Relaxed structures: In4AlAs3Sb2

In In4AlAs3Sb2, one Sb atom in 8 (next to 4 In) was replaced by Se, Te or Bi. All runs used one cell of 40 atoms, in which the atoms and the lattice relaxed.

In4AlAs3Sb2 (R3m), relaxed in r2SCAN+D3(BJ):
{"group": "R3m", "cell": {"a": 4.361, "c": 53.719}, "sites": [["Al", "3a", 0, 0, 0.3485], ["As", "3a", 0, 0, 0.0029], ["As", "3a", 0, 0, 0.1984], ["As", "3a", 0, 0, 0.8003], ["In", "3a", 0, 0, 0.1493], ["In", "3a", 0, 0, 0.5476], ["In", "3a", 0, 0, 0.7515], ["In", "3a", 0, 0, 0.9538], ["Sb", "3a", 0, 0, 0.3977], ["Sb", "3a", 0, 0, 0.5999]]}

In4AlAs3Sb2 (R3m), relaxed in HSE06:
{"group": "R3m", "cell": {"a": 4.381, "c": 53.935}, "sites": [["Al", "3a", 0, 0, 0.3486], ["As", "3a", 0, 0, 0.0028], ["As", "3a", 0, 0, 0.1985], ["As", "3a", 0, 0, 0.8003], ["In", "3a", 0, 0, 0.1493], ["In", "3a", 0, 0, 0.5477], ["In", "3a", 0, 0, 0.7514], ["In", "3a", 0, 0, 0.9536], ["Sb", "3a", 0, 0, 0.3978], ["Sb", "3a", 0, 0, 0.6]]}

Se substituting for Sb (next to 4 In) in In4AlAs3Sb2 (R3m), 1 in 8, relaxed in r2SCAN:
{"group": "R3m", "cell": {"a": 8.766, "c": 53.915}, "sites": [["Al", "3a", 0, 0, 0.1522], ["Al", "9b", 0.1668, 0.3336, 0.4847], ["As", "3a", 0, 0, 0.3019], ["As", "3a", 0, 0, 0.4964], ["As", "3a", 0, 0, 0.6988], ["As", "9b", 0.0007, 0.5003, 0.6997], ["As", "9b", 0.0029, 0.5014, 0.4974], ["As", "9b", 0.1672, 0.3344, 0.6344], ["In", "3a", 0, 0, 0.3512], ["In", "3a", 0, 0, 0.5453], ["In", "3a", 0, 0, 0.7477], ["In", "3a", 0, 0, 0.9521], ["In", "9b", 0.0001, 0.5, 0.5464], ["In", "9b", 0.0007, 0.5003, 0.7486], ["In", "9b", 0.0007, 0.5003, 0.9531], ["In", "9b", 0.1675, 0.335, 0.6839], ["Sb", "3a", 0, 0, 0.1028], ["Sb", "9b", 0.1674, 0.3347, 0.4354], ["Sb", "9b", 0.1686, 0.3372, 0.2338], ["Se", "3a", 0, 0, 0.8993]]}

Se substituting for Sb (next to 4 In) in In4AlAs3Sb2 (R3m), 1 in 8, relaxed in PBEsol:
{"group": "R3m", "cell": {"a": 8.728, "c": 53.662}, "sites": [["Al", "3a", 0, 0, 0.6526], ["Al", "9b", 0.167, 0.3339, 0.9848], ["As", "3a", 0, 0, 0.1985], ["As", "3a", 0, 0, 0.8019], ["As", "3a", 0, 0, 0.9961], ["As", "9b", 0.0007, 0.5003, 0.1998], ["As", "9b", 0.003, 0.5015, 0.9974], ["As", "9b", 0.1673, 0.3346, 0.1343], ["In", "3a", 0, 0, 0.045], ["In", "3a", 0, 0, 0.2475], ["In", "3a", 0, 0, 0.4519], ["In", "3a", 0, 0, 0.8513], ["In", "9b", 0.0001, 0.5001, 0.0465], ["In", "9b", 0.0008, 0.5004, 0.453], ["In", "9b", 0.0008, 0.5004, 0.2488], ["In", "9b", 0.1679, 0.3357, 0.1839], ["Sb", "3a", 0, 0, 0.603], ["Sb", "9b", 0.1677, 0.3354, 0.9354], ["Sb", "9b", 0.169, 0.338, 0.7339], ["Se", "3a", 0, 0, 0.3994]]}

Se substituting for Sb (next to 4 In) in In4AlAs3Sb2 (R3m), 1 in 8, relaxed in r2SCAN+D3(BJ):
{"group": "R3m", "cell": {"a": 8.72, "c": 53.649}, "sites": [["Al", "3a", 0, 0, 0.3477], ["Al", "9b", 0.0003, 0.5002, 0.3486], ["As", "3a", 0, 0, 0.0037], ["As", "3a", 0, 0, 0.1981], ["As", "3a", 0, 0, 0.8013], ["As", "9b", 0.0014, 0.5007, 0.199], ["As", "9b", 0.167, 0.3341, 0.1336], ["As", "9b", 0.1681, 0.3362, 0.336], ["In", "3a", 0, 0, 0.1488], ["In", "3a", 0, 0, 0.5481], ["In", "3a", 0, 0, 0.7524], ["In", "3a", 0, 0, 0.9548], ["In", "9b", 0.0019, 0.5009, 0.1494], ["In", "9b", 0.1667, 0.3334, 0.2869], ["In", "9b", 0.167, 0.334, 0.8802], ["In", "9b", 0.167, 0.3341, 0.0847], ["Sb", "3a", 0, 0, 0.3971], ["Sb", "9b", 0.0016, 0.5008, 0.3979], ["Sb", "9b", 0.004, 0.502, 0.5994], ["Se", "3a", 0, 0, 0.6006]]}

Se substituting for Sb (next to 4 In) in In4AlAs3Sb2 (R3m), 1 in 8, relaxed in HSE06:
{"group": "R3m", "cell": {"a": 8.765, "c": 53.878}, "sites": [["Al", "3a", 0, 0, 0.8479], ["Al", "9b", 0.0001, 0.5, 0.8487], ["As", "3a", 0, 0, 0.301], ["As", "3a", 0, 0, 0.5035], ["As", "3a", 0, 0, 0.6982], ["As", "9b", 0.0008, 0.5004, 0.699], ["As", "9b", 0.167, 0.334, 0.6336], ["As", "9b", 0.168, 0.3361, 0.836], ["In", "3a", 0, 0, 0.0478], ["In", "3a", 0, 0, 0.2521], ["In", "3a", 0, 0, 0.4546], ["In", "3a", 0, 0, 0.6488], ["In", "9b", 0.0014, 0.5007, 0.6494], ["In", "9b", 0.1668, 0.3336, 0.7869], ["In", "9b", 0.167, 0.3339, 0.5846], ["In", "9b", 0.167, 0.334, 0.3804], ["Sb", "3a", 0, 0, 0.8973], ["Sb", "9b", 0.0012, 0.5006, 0.898], ["Sb", "9b", 0.0036, 0.5018, 0.0996], ["Se", "3a", 0, 0, 0.1007]]}

Te substituting for Sb (next to 4 In) in In4AlAs3Sb2 (R3m), 1 in 8, relaxed in r2SCAN:
{"group": "R3m", "cell": {"a": 8.794, "c": 54.113}, "sites": [["Al", "3a", 0, 0, 0.1513], ["Al", "9b", 0.0005, 0.5002, 0.1511], ["As", "3a", 0, 0, 0.302], ["As", "3a", 0, 0, 0.4963], ["As", "3a", 0, 0, 0.6995], ["As", "9b", 0.0003, 0.5002, 0.6997], ["As", "9b", 0.0012, 0.5006, 0.4966], ["As", "9b", 0.0023, 0.5011, 0.3017], ["In", "3a", 0, 0, 0.3513], ["In", "3a", 0, 0, 0.545], ["In", "3a", 0, 0, 0.7483], ["In", "3a", 0, 0, 0.9552], ["In", "9b", 0, 0.5, 0.7485], ["In", "9b", 0.0019, 0.501, 0.9531], ["In", "9b", 0.1667, 0.3335, 0.6844], ["In", "9b", 0.1729, 0.3458, 0.8787], ["Sb", "3a", 0, 0, 0.1021], ["Sb", "9b", 0.1669, 0.3338, 0.4353], ["Sb", "9b", 0.1691, 0.3381, 0.2338], ["Te", "3a", 0, 0, 0.9001]]}

Te substituting for Sb (next to 4 In) in In4AlAs3Sb2 (R3m), 1 in 8, relaxed in PBEsol:
{"group": "R3m", "cell": {"a": 8.754, "c": 53.867}, "sites": [["Al", "3a", 0, 0, 0.8485], ["Al", "9b", 0.1667, 0.3335, 0.1821], ["As", "3a", 0, 0, 0.3007], ["As", "3a", 0, 0, 0.5039], ["As", "3a", 0, 0, 0.698], ["As", "9b", 0.1668, 0.3337, 0.6336], ["As", "9b", 0.1673, 0.3346, 0.8367], ["As", "9b", 0.1678, 0.3356, 0.0317], ["In", "3a", 0, 0, 0.0451], ["In", "3a", 0, 0, 0.2519], ["In", "3a", 0, 0, 0.4552], ["In", "3a", 0, 0, 0.6487], ["In", "9b", 0.0005, 0.5003, 0.649], ["In", "9b", 0.0125, 0.5062, 0.4546], ["In", "9b", 0.1667, 0.3334, 0.5848], ["In", "9b", 0.1677, 0.3353, 0.3803], ["Sb", "3a", 0, 0, 0.8977], ["Sb", "9b", 0.0008, 0.5004, 0.898], ["Sb", "9b", 0.0055, 0.5027, 0.0995], ["Te", "3a", 0, 0, 0.0999]]}

Te substituting for Sb (next to 4 In) in In4AlAs3Sb2 (R3m), 1 in 8, relaxed in r2SCAN+D3(BJ):
{"group": "R3m", "cell": {"a": 8.747, "c": 53.846}, "sites": [["Al", "3a", 0, 0, 0.8486], ["Al", "9b", 0.1668, 0.3337, 0.1821], ["As", "3a", 0, 0, 0.3006], ["As", "3a", 0, 0, 0.5038], ["As", "3a", 0, 0, 0.698], ["As", "9b", 0.1668, 0.3337, 0.6337], ["As", "9b", 0.1673, 0.3347, 0.8367], ["As", "9b", 0.1678, 0.3356, 0.0317], ["In", "3a", 0, 0, 0.0449], ["In", "3a", 0, 0, 0.2518], ["In", "3a", 0, 0, 0.4551], ["In", "3a", 0, 0, 0.6487], ["In", "9b", 0.0002, 0.5001, 0.6489], ["In", "9b", 0.0125, 0.5062, 0.4546], ["In", "9b", 0.1667, 0.3334, 0.5848], ["In", "9b", 0.1677, 0.3353, 0.3802], ["Sb", "3a", 0, 0, 0.8978], ["Sb", "9b", 0.0006, 0.5003, 0.8979], ["Sb", "9b", 0.005, 0.5025, 0.0995], ["Te", "3a", 0, 0, 0.0999]]}

Te substituting for Sb (next to 4 In) in In4AlAs3Sb2 (R3m), 1 in 8, relaxed in HSE06:
{"group": "R3m", "cell": {"a": 8.794, "c": 54.058}, "sites": [["Al", "3a", 0, 0, 0.8487], ["Al", "9b", 0.1669, 0.3339, 0.1822], ["As", "3a", 0, 0, 0.3005], ["As", "3a", 0, 0, 0.5036], ["As", "3a", 0, 0, 0.6981], ["As", "9b", 0.1668, 0.3336, 0.6336], ["As", "9b", 0.1673, 0.3346, 0.8366], ["As", "9b", 0.1678, 0.3356, 0.0317], ["In", "3a", 0, 0, 0.0448], ["In", "3a", 0, 0, 0.2516], ["In", "3a", 0, 0, 0.4549], ["In", "3a", 0, 0, 0.6487], ["In", "9b", 0.0001, 0.5001, 0.6489], ["In", "9b", 0.0122, 0.5061, 0.4546], ["In", "9b", 0.1667, 0.3334, 0.5847], ["In", "9b", 0.1676, 0.3353, 0.3803], ["Sb", "3a", 0, 0, 0.8979], ["Sb", "9b", 0.0004, 0.5002, 0.898], ["Sb", "9b", 0.0046, 0.5023, 0.0996], ["Te", "3a", 0, 0, 0.1]]}

Bi substituting for Sb (next to 4 In) in In4AlAs3Sb2 (R3m), 1 in 8, relaxed in r2SCAN:
{"group": "R3m", "cell": {"a": 8.778, "c": 54.095}, "sites": [["Al", "3a", 0, 0, 0.6509], ["Al", "9b", 0.0005, 0.5003, 0.6514], ["As", "3a", 0, 0, 0.2002], ["As", "3a", 0, 0, 0.8016], ["As", "3a", 0, 0, 0.9971], ["As", "9b", 0.0018, 0.5009, 0.8019], ["As", "9b", 0.1667, 0.3335, 0.533], ["As", "9b", 0.1671, 0.3342, 0.33], ["Bi", "3a", 0, 0, 0.4005], ["In", "3a", 0, 0, 0.0463], ["In", "3a", 0, 0, 0.2489], ["In", "3a", 0, 0, 0.4539], ["In", "3a", 0, 0, 0.8507], ["In", "9b", 0.0005, 0.5002, 0.4524], ["In", "9b", 0.0011, 0.5006, 0.8509], ["In", "9b", 0.1669, 0.3337, 0.5817], ["In", "9b", 0.1688, 0.3375, 0.3791], ["Sb", "3a", 0, 0, 0.6018], ["Sb", "9b", 0.0007, 0.5004, 0.6022], ["Sb", "9b", 0.1667, 0.3334, 0.7334]]}

Bi substituting for Sb (next to 4 In) in In4AlAs3Sb2 (R3m), 1 in 8, relaxed in PBEsol:
{"group": "R3m", "cell": {"a": 8.744, "c": 53.849}, "sites": [["Al", "3a", 0, 0, 0.8489], ["Al", "9b", 0.167, 0.334, 0.1818], ["As", "3a", 0, 0, 0.2997], ["As", "3a", 0, 0, 0.503], ["As", "3a", 0, 0, 0.6984], ["As", "9b", 0.0001, 0.5001, 0.3004], ["As", "9b", 0.0008, 0.5004, 0.5035], ["As", "9b", 0.1677, 0.3353, 0.0314], ["Bi", "3a", 0, 0, 0.0994], ["In", "3a", 0, 0, 0.046], ["In", "3a", 0, 0, 0.251], ["In", "3a", 0, 0, 0.4538], ["In", "3a", 0, 0, 0.6493], ["In", "9b", 0.0004, 0.5002, 0.2516], ["In", "9b", 0.0043, 0.5022, 0.4544], ["In", "9b", 0.1669, 0.3339, 0.3809], ["In", "9b", 0.1673, 0.3346, 0.9824], ["Sb", "3a", 0, 0, 0.8982], ["Sb", "9b", 0, 0.5, 0.0999], ["Sb", "9b", 0.1671, 0.3342, 0.2311]]}

Bi substituting for Sb (next to 4 In) in In4AlAs3Sb2 (R3m), 1 in 8, relaxed in r2SCAN+D3(BJ):
{"group": "R3m", "cell": {"a": 8.732, "c": 53.833}, "sites": [["Al", "3a", 0, 0, 0.349], ["Al", "9b", 0.1669, 0.3339, 0.6819], ["As", "3a", 0, 0, 0.0029], ["As", "3a", 0, 0, 0.1984], ["As", "3a", 0, 0, 0.7998], ["As", "9b", 0.0002, 0.5001, 0.8004], ["As", "9b", 0.0008, 0.5004, 0.0034], ["As", "9b", 0.1676, 0.3352, 0.5314], ["Bi", "3a", 0, 0, 0.5994], ["In", "3a", 0, 0, 0.1493], ["In", "3a", 0, 0, 0.5461], ["In", "3a", 0, 0, 0.7511], ["In", "3a", 0, 0, 0.9538], ["In", "9b", 0.0004, 0.5002, 0.7516], ["In", "9b", 0.0041, 0.5021, 0.9543], ["In", "9b", 0.1669, 0.3338, 0.8809], ["In", "9b", 0.1673, 0.3345, 0.4824], ["Sb", "3a", 0, 0, 0.3982], ["Sb", "9b", 0, 0.5, 0.5999], ["Sb", "9b", 0.1671, 0.3341, 0.7311]]}

Bi substituting for Sb (next to 4 In) in In4AlAs3Sb2 (R3m), 1 in 8, relaxed in HSE06:
{"group": "R3m", "cell": {"a": 8.774, "c": 54.039}, "sites": [["Al", "3a", 0, 0, 0.8491], ["Al", "9b", 0.1669, 0.3338, 0.182], ["As", "3a", 0, 0, 0.2998], ["As", "3a", 0, 0, 0.5028], ["As", "3a", 0, 0, 0.6984], ["As", "9b", 0.0002, 0.5001, 0.3003], ["As", "9b", 0.0008, 0.5004, 0.5032], ["As", "9b", 0.1675, 0.335, 0.0315], ["Bi", "3a", 0, 0, 0.0996], ["In", "3a", 0, 0, 0.0463], ["In", "3a", 0, 0, 0.2511], ["In", "3a", 0, 0, 0.4537], ["In", "3a", 0, 0, 0.6493], ["In", "9b", 0.0004, 0.5002, 0.2515], ["In", "9b", 0.0042, 0.5021, 0.4541], ["In", "9b", 0.1669, 0.3338, 0.381], ["In", "9b", 0.1672, 0.3344, 0.9824], ["Sb", "3a", 0, 0, 0.8982], ["Sb", "9b", 0.0001, 0.5001, 0.1], ["Sb", "9b", 0.167, 0.334, 0.2312]]}
